Orthorhombic Gd2CO5 from first principles

The starting structure is that of Nd2CO5 (Cmcm), with Nd replaced by Gd.

Method
VASP relaxed the atoms and the lattice in PBE+U, with PBE PAW potentials (C, O, Gd), a 520 eV cutoff, Gaussian smearing of 0.05 eV, U = 6 eV on Gd f and 7×7×2 k-points along the computed cell's own vectors. The spins are collinear and spin–orbit coupling is left out, so no moment has an orbital part. An atom's moment is the part within a sphere round it, so the atoms' moments needn't add up to the cell's. In a test, a search of spin orders like the one below ended with antiparallel spins for three in four known antiferromagnets, and with parallel ones for seven in eight ferromagnets.

Computing times, on virtual CPUs of a shared Intel Xeon server
Method | k-points | Work | Runs | Total CPU time
PBE+U (VASP) | 7×7×2 | 1 cell of 16 atoms, relaxed | 6 | 3.8 h
A total includes any relaxation, mostly from another method's geometry, and further runs for band edges, spin states, other properties or references, whose cells and meshes can differ.

The PBE+U formation energy is against the pure elements, each relaxed by the same method. It includes the fitted corrections of Wang et al. (2021) that the Materials Project uses: −0.687 eV for each O. In a test on known compounds, such values lay typically 0.05 eV per atom from measured enthalpies, and over 0.18 in one case of ten. It doesn't show whether the crystal is stable against other compounds.

Results
Property | Method and value
Net spin moment of the 16-atom cell | PBE+U gives 0.00 μB
Formation energy | PBE+U gives −3.202 eV/atom
Volume | PBE+U gives 13.02 Å³ per atom

In PBE+U the state given has antiparallel spins that cancel, and a gap at the computed k-points. Its spins started with sizes of 7 μB on Gd. The crystal was first relaxed from a start with parallel spins, and two other patterns of signs were then tried at that geometry. The lower lay 1 meV per atom of Gd below the first state, so it was relaxed in its turn and is the one given. The first had parallel spins, with a net moment of 28.00 μB for this cell. So small a difference leaves the true order open. The relaxation kept the symmetry of the atoms and their starting spins. Any distortions of under 0.02 Å were then averaged out.

Structure
The crystal is orthorhombic (Cmcm). Its 16-atom cell in POSCAR format:
Gd2CO5
1.0
1.9321 -3.4955 0
1.9321 3.4955 0
0 0 15.4222
C O Gd
2 10 4
Direct
0.0713 0.9287 0.75
0.9287 0.0713 0.25
0.0163 0.9837 0.1754
0.2546 0.7454 0.75
0.9837 0.0163 0.8246
0.0163 0.9837 0.3246
0.3361 0.6639 0.4426
0.3361 0.6639 0.0574
0.6639 0.3361 0.9426
0.6639 0.3361 0.5574
0.9837 0.0163 0.6754
0.7454 0.2546 0.25
0.335 0.665 0.9065
0.335 0.665 0.5935
0.665 0.335 0.4065
0.665 0.335 0.0935

Spin moments in μB, in the same order of atoms:
PBE+U: 0.00 0.00 0.00 0.00 0.00 0.00 −0.02 0.02 −0.02 0.02 0.00 0.00 6.84 −6.84 6.84 −6.84